Relaxed structures: ZnPo

One point defect at a time was put into ZnPo: Po vacancy; Zn interstitial; F interstitial. The perfect cell has 32 atoms. In each cell the atoms and the lattice relaxed.

ZnPo (F-43m), relaxed in r2SCAN+rVV10 (our DFT code):
{"group": "F-43m", "cell": {"a": 6.286}, "sites": [["Po", "4a", 0, 0, 0], ["Zn", "4c", 0.25, 0.25, 0.25]]}

ZnPo (F-43m), relaxed in LDA (CP2K):
{"group": "F-43m", "cell": {"a": 6.23}, "sites": [["Po", "4a", 0, 0, 0], ["Zn", "4c", 0.25, 0.25, 0.25]]}

A neutral Po vacancy in ZnPo (F-43m), 32-atom cell, relaxed in r2SCAN+rVV10 (our DFT code):
{"group": "I-43m", "cell": {"a": 12.286}, "sites": [["Po", "6b", 0, 0, 0.5], ["Po", "24g", 0.0048, 0.24, 0.76], ["Zn", "8c", 0.0885, 0.0885, 0.9115], ["Zn", "24g", 0.1281, 0.3714, 0.6286]]}

A neutral Po vacancy in ZnPo (F-43m), 32-atom cell, relaxed in LDA (CP2K):
{"group": "I-43m", "cell": {"a": 12.148}, "sites": [["Po", "6b", 0, 0, 0.5], ["Po", "24g", 0.0054, 0.2394, 0.7606], ["Zn", "8c", 0.0859, 0.0859, 0.9141], ["Zn", "24g", 0.1284, 0.3714, 0.6286]]}

A neutral Zn interstitial in ZnPo (F-43m), 32-atom cell, spin-polarized, relaxed in r2SCAN (our DFT code):
{"group": "I-43m", "cell": {"a": 12.723}, "sites": [["Po", "8c", 0.2488, 0.2488, 0.2488], ["Po", "12d", 0, 0.25, 0.5], ["Po", "12e", 0, 0, 0.2569], ["Zn", "2a", 0, 0, 0], ["Zn", "8c", 0.123, 0.123, 0.123], ["Zn", "24g", 0.1227, 0.3731, 0.3731]]}

A neutral Zn interstitial in ZnPo (F-43m), 32-atom cell, spin-polarized, relaxed in PBEsol (our DFT code):
{"group": "I-43m", "cell": {"a": 12.629}, "sites": [["Po", "8c", 0.249, 0.249, 0.249], ["Po", "12d", 0, 0.25, 0.5], ["Po", "12e", 0, 0, 0.2559], ["Zn", "2a", 0, 0, 0], ["Zn", "8c", 0.1238, 0.1238, 0.1238], ["Zn", "24g", 0.1232, 0.3732, 0.3732]]}

A neutral Zn interstitial in ZnPo (F-43m), 32-atom cell, spin-polarized, relaxed in r2SCAN+rVV10 (our DFT code):
{"group": "I-43m", "cell": {"a": 12.645}, "sites": [["Po", "8c", 0.2488, 0.2488, 0.2488], ["Po", "12d", 0, 0.25, 0.5], ["Po", "12e", 0, 0, 0.2571], ["Zn", "2a", 0, 0, 0], ["Zn", "8c", 0.1231, 0.1231, 0.1231], ["Zn", "24g", 0.1227, 0.373, 0.373]]}

A neutral Zn interstitial in ZnPo (F-43m), 32-atom cell, spin-polarized, relaxed in LDA (CP2K):
{"group": "I-43m", "cell": {"a": 12.518}, "sites": [["Po", "8c", 0.2486, 0.2486, 0.2486], ["Po", "12d", 0, 0.25, 0.5], ["Po", "12e", 0, 0, 0.2566], ["Zn", "2a", 0, 0, 0], ["Zn", "8c", 0.123, 0.123, 0.123], ["Zn", "24g", 0.1231, 0.373, 0.373]]}

A neutral F interstitial in ZnPo (F-43m), 32-atom cell, relaxed in r2SCAN (our DFT code):
{"group": "I-43m", "cell": {"a": 12.652}, "sites": [["F", "2a", 0, 0, 0], ["Po", "8c", 0.2433, 0.2433, 0.2433], ["Po", "12d", 0, 0.25, 0.5], ["Po", "12e", 0, 0, 0.2599], ["Zn", "8c", 0.1053, 0.1053, 0.1053], ["Zn", "24g", 0.1251, 0.3705, 0.3705]]}

A neutral F interstitial in ZnPo (F-43m), 32-atom cell, relaxed in PBEsol (our DFT code):
{"group": "I-43m", "cell": {"a": 12.564}, "sites": [["F", "2a", 0, 0, 0], ["Po", "8c", 0.2427, 0.2427, 0.2427], ["Po", "12d", 0, 0.25, 0.5], ["Po", "12e", 0, 0, 0.2599], ["Zn", "8c", 0.107, 0.107, 0.107], ["Zn", "24g", 0.1249, 0.3705, 0.3705]]}

A neutral F interstitial in ZnPo (F-43m), 32-atom cell, relaxed in r2SCAN+rVV10 (our DFT code):
{"group": "I-43m", "cell": {"a": 12.571}, "sites": [["F", "2a", 0, 0, 0], ["Po", "8c", 0.2429, 0.2429, 0.2429], ["Po", "12d", 0, 0.25, 0.5], ["Po", "12e", 0, 0, 0.2602], ["Zn", "8c", 0.1058, 0.1058, 0.1058], ["Zn", "24g", 0.125, 0.3703, 0.3703]]}

A neutral F interstitial in ZnPo (F-43m), 32-atom cell, relaxed in LDA (CP2K):
{"group": "I-43m", "cell": {"a": 12.444}, "sites": [["F", "2a", 0, 0, 0], ["Po", "8c", 0.2431, 0.2431, 0.2431], ["Po", "12d", 0, 0.25, 0.5], ["Po", "12e", 0, 0, 0.2593], ["Zn", "8c", 0.1078, 0.1078, 0.1078], ["Zn", "24g", 0.125, 0.3709, 0.3709]]}
